Crystal record: LiZrCoPb (P4222)

This crystal was derived from LiZrCoGe (F-43m) by replacing Ge by Pb, then rearranging the Li and Co atoms into a pattern of space group P4222.

Method
r2SCAN: meta-GGA DFT (our DFT code), gave the structure
HSE06: hybrid DFT (our DFT code), at the r2SCAN geometry

Computing times, on virtual CPUs of a shared Intel Xeon server
Method | k-points | One run
r2SCAN (our DFT code) | 5×5×5 | 4.7 min on 2 CPUs
r2SCAN (VASP) | 5×5×5 | not given
r2SCAN+rVV10 (our DFT code) | 5×5×5 | 2.4 min on 2 CPUs
HSE06 (our DFT code) | 5×5×5 | 6.8 min on 16 CPUs
HSE12 (our DFT code) | 5×5×5 | 4.5 min on 16 CPUs
PBEsol+DMFT (w2dynamics) | 6×6×6 | not given
One run is the wall time to compute the 16-atom cell from scratch, at fixed geometry with those k-points, plus any analysis of its bands, orbitals and charges, which differs between methods. DMFT's k-points and times are for primitive cells, which can have fewer atoms, and one run covers its bands and all the iterations of its loop.

r2SCAN tends to overstate a metal's moments. HSE06 tends to make a metal's bands too wide and its moments too large, so a GGA is often nearer to measurement. The density of states is a broadened average over interpolated bands, and can be 20% or more from the value at the Fermi level itself. Bulk LiZrCoPb (P4222 order) was computed with parallel spins. At its relaxed geometry under PBEsol, the lower of two antiparallel starts ends within 15 meV per magnetic atom, so the true order is left open. That test may not hold for r2SCAN, which finds much larger moments.

Structure
The crystal is tetragonal (P4222). Its primitive cell in fractional coordinates:
a, b, c = 6.48, 6.48, 6.421 Å; α, β, γ = 90°, 90°, 90°
Li 0 0 0
Li 0 0.5 0.5
Li 0.5 0.5 0.5
Li 0 0.5 0
Co 0.5 0 0.5
Co 0.5 0.5 0
Co 0.5 0 0
Co 0 0 0.5
Pb 0.2392 0.2608 0.25
Pb 0.2392 0.7392 0.75
Pb 0.7608 0.2608 0.75
Pb 0.7608 0.7392 0.25
Zr 0.7292 0.7708 0.75
Zr 0.7292 0.2292 0.25
Zr 0.2708 0.7708 0.25
Zr 0.2708 0.2292 0.75

Stability
At 0 K, the machine-learned potential PET-OMat-S finds it unstable against strain. In r2SCAN another ordering, of space group F-43m, lies 130 meV/atom lower.

Properties
Property | Method and value
Formation energy (eV/atom) | r2SCAN gives −0.115
Spin moment per atom (μB) | r2SCAN gives 0.22, HSE06 gives 0.36
Volume per atom (Å³) | r2SCAN gives 16.85
Density of states within 0.4 eV of E_F (states/eV per atom) | r2SCAN gives 0.41, HSE06 gives 0.33

It has no band gap in r2SCAN, and the states at the Fermi level are mainly Zr d and Co d. It has none in HSE06 or HSE12 either. BEEF-vdW in the program VASP disagrees on the density of states within 0.4 eV of E_F, giving 0.55 states/eV per atom. Dynamical mean-field theory (PBEsol+DMFT in w2dynamics; U = 7.3 eV and J = 0.88 eV on Co d) describes the paramagnet at 600 K. Such results depend on U and J. The paramagnet is a Fermi liquid. It has a mass enhancement of 1.7 and no large unscreened d moment.